Ba2Sn2Se3Te3 (P-6m2)

This crystal was modelled from Ba2Zr2Se3Te3 (P-6m2; itself made from BaZrSe3 by substitution) by replacing Zr by Sn.

Method
We optimised the atoms and lattice with plane-wave PBE in GPAW, keeping the symmetry. For comparison we relaxed it with the machine-learned potential MACE-MPA-0.

Computing times, on virtual CPUs of a shared server
Method | k-points | One run
PBE (GPAW) | 5×5×5 | 2 min on 2 CPUs
r2SCAN (VASP) | 5×5×5 | not given
MACE-MPA-0 | n/a | under 1 s on 1 CPU
One run is the wall time to compute the 10-atom cell from scratch, at fixed geometry with those k-points, plus any analysis of its bands, orbitals and charges, which differs between methods.

A machine-learned potential finds that this structure, once disturbed, distorts and gains at least 78 meV per atom. The density of states is a broadened average over interpolated bands, and can be 20% or more from the value at the Fermi level itself.

Structure
The crystal is hexagonal (P-6m2). Its primitive cell in extended XYZ format, in Å:
10
Lattice="7.3753 0 0 -3.6877 6.3872 0 0 0 7.0877" pbc="T T T"
Se 3.688 4.152 3.544
Se 1.936 1.118 3.544
Se 5.439 1.118 3.544
Sn 0 0 5.131
Sn 0 0 1.957
Te 0 2.354 0
Te 1.649 5.21 0
Te -1.649 5.21 0
Ba 3.688 2.129 0
Ba 0 4.258 3.544

Stability
At 0 K, MACE-MPA-0 finds it unstable, with imaginary vibration at the zone centre (down to 46i cm⁻¹).

Properties
Property | Method and value
Formation energy (eV/atom) | PBE gives −0.796, MACE-MPA-0 gives −0.830
Volume per atom (Å³) | PBE gives 33.39, MACE-MPA-0 gives 33.45
Density of states at E_F (states/eV per atom) | PBE gives 0.39

It has no band gap in PBE.